Relaxed structures: Ge2SSe

In Ge2SSe, every Ge atom was replaced by Cd, Sn or Pb. Each began in the structure of Ge2SSe, and the atoms and the lattice relaxed within its symmetry.

Cd2SSe (P4/mmm), relaxed in rev-vdW-DF2 (VASP):
{"group": "P4/mmm", "cell": {"a": 3.95, "c": 5.591}, "sites": [["Cd", "1a", 0, 0, 0], ["Cd", "1d", 0.5, 0.5, 0.5], ["S", "1b", 0, 0, 0.5], ["Se", "1c", 0.5, 0.5, 0]]}
